Relaxed structures: InFeNP

Biaxial strain was applied to InFeNP in the (001) plane. Positive strain is tensile. Indices refer to the conventional cell of the ordered crystal (Pmm2). The atoms and the rest of the lattice relaxed, so that the only stress is the imposed one.

InFeNP (Pmm2), relaxed in PBEsol (VASP):
{"group": "Pmm2", "cell": {"a": 3.395, "b": 3.571, "c": 4.989}, "sites": [["Fe", "1a", 0, 0, 0.0803], ["In", "1d", 0.5, 0.5, 0.4457], ["N", "1b", 0, 0.5, 0.1573], ["P", "1c", 0.5, 0, 0.8167]]}

InFeNP (Pmm2), -3% biaxial strain in the (001) plane, relaxed in PBEsol (VASP) (doubtful):
{"group": "Pmm2", "cell": {"a": 3.293, "b": 3.463, "c": 5.183}, "sites": [["Fe", "1a", 0, 0, 0.0718], ["In", "1d", 0.5, 0.5, 0.4483], ["N", "1b", 0, 0.5, 0.1666], ["P", "1c", 0.5, 0, 0.8134]]}

InFeNP (Pmm2), -1.5% biaxial strain in the (001) plane, relaxed in PBEsol (VASP):
{"group": "Pmm2", "cell": {"a": 3.344, "b": 3.517, "c": 5.072}, "sites": [["Fe", "1a", 0, 0, 0.079], ["In", "1d", 0.5, 0.5, 0.447], ["N", "1b", 0, 0.5, 0.158], ["P", "1c", 0.5, 0, 0.816]]}

InFeNP (Pmm2), +1.5% biaxial strain in the (001) plane, relaxed in PBEsol (VASP):
{"group": "Pmm2", "cell": {"a": 3.446, "b": 3.624, "c": 4.903}, "sites": [["Fe", "1a", 0, 0, 0.081], ["In", "1d", 0.5, 0.5, 0.4443], ["N", "1b", 0, 0.5, 0.1578], ["P", "1c", 0.5, 0, 0.8169]]}

InFeNP (Pmm2), +3% biaxial strain in the (001) plane, relaxed in PBEsol (VASP):
{"group": "Pmm2", "cell": {"a": 3.497, "b": 3.678, "c": 4.816}, "sites": [["Fe", "1a", 0, 0, 0.0817], ["In", "1d", 0.5, 0.5, 0.4428], ["N", "1b", 0, 0.5, 0.1583], ["P", "1c", 0.5, 0, 0.8171]]}

InFeNP (Pmm2), +3% biaxial strain in the (001) plane, other dimensions held, relaxed in PBEsol (VASP):
{"group": "Pmm2", "cell": {"a": 3.497, "b": 3.678, "c": 4.989}, "sites": [["Fe", "1a", 0, 0, 0.0778], ["In", "1d", 0.5, 0.5, 0.4431], ["N", "1b", 0, 0.5, 0.1603], ["P", "1c", 0.5, 0, 0.8187]]}
